Relaxed structures: MgCdSe2

In MgCdSe2, a fraction x of the Cd atoms was replaced by Hg. Every composition used one cell of 8 atoms with 2 of these sites, and the atoms and the lattice relaxed.

MgCdSe2 (Cm), relaxed in r2SCAN (VASP):
{"group": "Cm", "cell": {"a": 14.161, "b": 4.276, "c": 7.378, "beta": 100.14}, "sites": [["Cd", "2a", 0.0027, 0.5, 0.5037], ["Cd", "2a", 0.2501, 0.5, 0.2455], ["Mg", "2a", 0.0002, 0, 0.0003], ["Mg", "2a", 0.2526, 0, 0.7536], ["Se", "2a", 0.0591, 0.5, 0.1788], ["Se", "2a", 0.0686, 0, 0.6999], ["Se", "2a", 0.312, 0, 0.4444], ["Se", "2a", 0.3158, 0.5, 0.9291]]}

MgCdSe2 (Cm), relaxed in PBEsol (GPAW):
{"group": "Cm", "cell": {"a": 14.09, "b": 4.257, "c": 7.328, "beta": 100.18}, "sites": [["Cd", "2a", 0.0024, 0.5, 0.5031], ["Cd", "2a", 0.2506, 0.5, 0.2467], ["Mg", "2a", 0.0004, 0, 0.0015], ["Mg", "2a", 0.252, 0, 0.7526], ["Se", "2a", 0.0608, 0.5, 0.1819], ["Se", "2a", 0.067, 0, 0.6966], ["Se", "2a", 0.3127, 0, 0.442], ["Se", "2a", 0.3152, 0.5, 0.9311]]}

MgCdSe2 (Cm), relaxed in N12 (VASP):
{"group": "Cm", "cell": {"a": 14.083, "b": 4.255, "c": 7.327, "beta": 100.2}, "sites": [["Cd", "2a", 0.0033, 0.5, 0.5038], ["Cd", "2a", 0.2495, 0.5, 0.2461], ["Mg", "2a", 0.2531, 0, 0.754], ["Mg", "2a", 0.4996, 0.5, 0.9997], ["Se", "2a", 0.0587, 0.5, 0.178], ["Se", "2a", 0.069, 0, 0.6998], ["Se", "2a", 0.3124, 0, 0.4444], ["Se", "2a", 0.3155, 0.5, 0.9296]]}

Mg2CdHgSe4 (Cm), relaxed in PBEsol (GPAW):
{"group": "Cm", "cell": {"a": 14.138, "b": 4.279, "c": 7.333, "beta": 100.26}, "sites": [["Cd", "2a", 0.2504, 0.5, 0.2447], ["Hg", "2a", 0.0022, 0.5, 0.5046], ["Mg", "2a", 0.253, 0, 0.7522], ["Mg", "2a", 0.4997, 0.5, 0.0035], ["Se", "2a", 0.0611, 0.5, 0.1797], ["Se", "2a", 0.0685, 0, 0.7015], ["Se", "2a", 0.3109, 0, 0.4392], ["Se", "2a", 0.3152, 0.5, 0.9298]]}

Mg2CdHgSe4 (Cm), relaxed in N12 (VASP):
{"group": "Cm", "cell": {"a": 14.133, "b": 4.275, "c": 7.334, "beta": 100.24}, "sites": [["Cd", "2a", 0.2497, 0.5, 0.2446], ["Hg", "2a", 0.0029, 0.5, 0.5045], ["Mg", "2a", 0.2537, 0, 0.7539], ["Mg", "2a", 0.4991, 0.5, 0.0015], ["Se", "2a", 0.0594, 0.5, 0.1759], ["Se", "2a", 0.0701, 0, 0.704], ["Se", "2a", 0.3106, 0, 0.4422], ["Se", "2a", 0.3157, 0.5, 0.9286]]}

MgHgSe2 (Cm), relaxed in N12 (VASP):
{"group": "Cm", "cell": {"a": 14.185, "b": 4.295, "c": 7.341, "beta": 100.27}, "sites": [["Hg", "2a", 0.0027, 0.5, 0.5067], ["Hg", "2a", 0.2496, 0.5, 0.2424], ["Mg", "2a", 0.253, 0, 0.7543], ["Mg", "2a", 0.4997, 0.5, 0.0022], ["Se", "2a", 0.0577, 0.5, 0.1769], ["Se", "2a", 0.0702, 0, 0.7045], ["Se", "2a", 0.3115, 0, 0.4441], ["Se", "2a", 0.3166, 0.5, 0.9242]]}
